Relaxed structures: Ag7AuAl2Sb

In Ag7AuAl2Sb, a fraction x of the Al atoms was replaced by Ge. Every composition used one cell of 11 atoms with 2 of these sites, and the atoms and the lattice relaxed.

Ag7AuAl2Sb (Cm), relaxed in SOGGA11 (VASP):
{"group": "Cm", "cell": {"a": 15.135, "b": 4.052, "c": 6.963, "beta": 104.24}, "sites": [["Ag", "2a", 0.0455, 0.5, 0.714], ["Ag", "2a", 0.1105, 0, 0.4692], ["Ag", "2a", 0.1454, 0.5, 0.2012], ["Ag", "2a", 0.1854, 0, 0.9075], ["Ag", "2a", 0.3178, 0.5, 0.0805], ["Ag", "2a", 0.3626, 0, 0.8059], ["Ag", "2a", 0.456, 0, 0.2967], ["Al", "2a", 0.2262, 0.5, 0.6595], ["Al", "2a", 0.2771, 0, 0.3453], ["Au", "2a", 0.3705, 0.5, 0.5155], ["Sb", "2a", 0.0031, 0, 0.0047]]}

Ag7AuAl2Sb (Cm), relaxed in HSE12s (our DFT code):
{"group": "Cm", "cell": {"a": 14.664, "b": 4.199, "c": 6.747, "beta": 107.7}, "sites": [["Ag", "2a", 0.0454, 0.5, 0.7155], ["Ag", "2a", 0.1028, 0, 0.4638], ["Ag", "2a", 0.1469, 0.5, 0.2081], ["Ag", "2a", 0.1838, 0, 0.9196], ["Ag", "2a", 0.3176, 0.5, 0.0823], ["Ag", "2a", 0.3543, 0, 0.8022], ["Ag", "2a", 0.4553, 0, 0.277], ["Al", "2a", 0.2241, 0.5, 0.6478], ["Al", "2a", 0.2822, 0, 0.3602], ["Au", "2a", 0.3867, 0.5, 0.5316], ["Sb", "2a", 0.0008, 0, 0.9921]]}

Ag7AuAl2Sb (Cm), relaxed in HSE06 (our DFT code):
{"group": "Cm", "cell": {"a": 14.607, "b": 4.197, "c": 6.745, "beta": 107.95}, "sites": [["Ag", "2a", 0.0441, 0.5, 0.7227], ["Ag", "2a", 0.1466, 0.5, 0.1997], ["Ag", "2a", 0.1822, 0, 0.9183], ["Ag", "2a", 0.3165, 0.5, 0.0805], ["Ag", "2a", 0.3522, 0, 0.7902], ["Ag", "2a", 0.3963, 0.5, 0.535], ["Ag", "2a", 0.4551, 0, 0.2844], ["Al", "2a", 0.2178, 0.5, 0.6425], ["Al", "2a", 0.2764, 0, 0.3506], ["Au", "2a", 0.1139, 0, 0.4692], ["Sb", "2a", 0.4991, 0.5, 0.0069]]}

Ag7AuAlGeSb (Cm), relaxed in PBEsol (our DFT code):
{"group": "Cm", "cell": {"a": 14.707, "b": 4.076, "c": 6.646, "beta": 106.88}, "sites": [["Ag", "2a", 0.0457, 0.5, 0.7195], ["Ag", "2a", 0.0958, 0, 0.4607], ["Ag", "2a", 0.1454, 0.5, 0.2036], ["Ag", "2a", 0.1836, 0, 0.9208], ["Ag", "2a", 0.3158, 0.5, 0.09], ["Ag", "2a", 0.3553, 0, 0.8009], ["Ag", "2a", 0.4537, 0, 0.2745], ["Al", "2a", 0.2804, 0, 0.3595], ["Au", "2a", 0.4003, 0.5, 0.5302], ["Ge", "2a", 0.2241, 0.5, 0.6434], ["Sb", "2a", 0.4998, 0.5, 0.9969]]}

Ag7AuAlGeSb (Cm), relaxed in SOGGA11 (VASP):
{"group": "Cm", "cell": {"a": 15.175, "b": 4.191, "c": 6.845, "beta": 107.2}, "sites": [["Ag", "2a", 0.0432, 0.5, 0.7177], ["Ag", "2a", 0.0969, 0, 0.4612], ["Ag", "2a", 0.1468, 0.5, 0.2074], ["Ag", "2a", 0.1842, 0, 0.9269], ["Ag", "2a", 0.3166, 0.5, 0.0888], ["Ag", "2a", 0.3549, 0, 0.7971], ["Ag", "2a", 0.4545, 0, 0.2763], ["Al", "2a", 0.2855, 0, 0.3626], ["Au", "2a", 0.3935, 0.5, 0.5237], ["Ge", "2a", 0.2241, 0.5, 0.6447], ["Sb", "2a", 0.4998, 0.5, 0.9937]]}

Ag7AuAlGeSb (Cm), relaxed in HSE12s (our DFT code):
{"group": "Cm", "cell": {"a": 14.905, "b": 4.177, "c": 6.703, "beta": 106.14}, "sites": [["Ag", "2a", 0.047, 0.5, 0.719], ["Ag", "2a", 0.0941, 0, 0.458], ["Ag", "2a", 0.1428, 0.5, 0.2013], ["Ag", "2a", 0.1852, 0, 0.9243], ["Ag", "2a", 0.3157, 0.5, 0.0892], ["Ag", "2a", 0.3574, 0, 0.8044], ["Ag", "2a", 0.4508, 0, 0.2733], ["Al", "2a", 0.28, 0, 0.3701], ["Au", "2a", 0.3997, 0.5, 0.5323], ["Ge", "2a", 0.2266, 0.5, 0.6333], ["Sb", "2a", 0.0005, 0, 0.9948]]}

Ag7AuAlGeSb (Cm), relaxed in HSE06 (our DFT code):
{"group": "Cm", "cell": {"a": 14.881, "b": 4.165, "c": 6.709, "beta": 106.55}, "sites": [["Ag", "2a", 0.0464, 0.5, 0.7192], ["Ag", "2a", 0.0949, 0, 0.459], ["Ag", "2a", 0.1439, 0.5, 0.203], ["Ag", "2a", 0.1847, 0, 0.9243], ["Ag", "2a", 0.3158, 0.5, 0.0889], ["Ag", "2a", 0.3564, 0, 0.8024], ["Ag", "2a", 0.4517, 0, 0.2733], ["Al", "2a", 0.2806, 0, 0.3667], ["Au", "2a", 0.3993, 0.5, 0.5312], ["Ge", "2a", 0.2258, 0.5, 0.6367], ["Sb", "2a", 0.0003, 0, 0.9953]]}

Ag7AuGe2Sb (Cm), relaxed in PBEsol (our DFT code):
{"group": "Cm", "cell": {"a": 14.904, "b": 4.103, "c": 6.615, "beta": 107.05}, "sites": [["Ag", "2a", 0.0467, 0.5, 0.7218], ["Ag", "2a", 0.0925, 0, 0.4613], ["Ag", "2a", 0.1427, 0.5, 0.1988], ["Ag", "2a", 0.1833, 0, 0.9131], ["Ag", "2a", 0.3162, 0.5, 0.0874], ["Ag", "2a", 0.3564, 0, 0.8043], ["Ag", "2a", 0.4536, 0, 0.2733], ["Au", "2a", 0.4059, 0.5, 0.5368], ["Ge", "2a", 0.2234, 0.5, 0.6457], ["Ge", "2a", 0.2791, 0, 0.3603], ["Sb", "2a", 0.0001, 0, 0.9973]]}

Ag7AuGe2Sb (Cm), relaxed in HSE06 (our DFT code):
{"group": "Cm", "cell": {"a": 15.115, "b": 4.183, "c": 6.696, "beta": 106.82}, "sites": [["Ag", "2a", 0.0477, 0.5, 0.7272], ["Ag", "2a", 0.1426, 0.5, 0.1946], ["Ag", "2a", 0.1835, 0, 0.9132], ["Ag", "2a", 0.316, 0.5, 0.0846], ["Ag", "2a", 0.3586, 0, 0.8014], ["Ag", "2a", 0.4083, 0.5, 0.5404], ["Ag", "2a", 0.4526, 0, 0.2788], ["Au", "2a", 0.0951, 0, 0.4617], ["Ge", "2a", 0.2202, 0.5, 0.6335], ["Ge", "2a", 0.2754, 0, 0.3586], ["Sb", "2a", 0.4999, 0.5, 0.006]]}
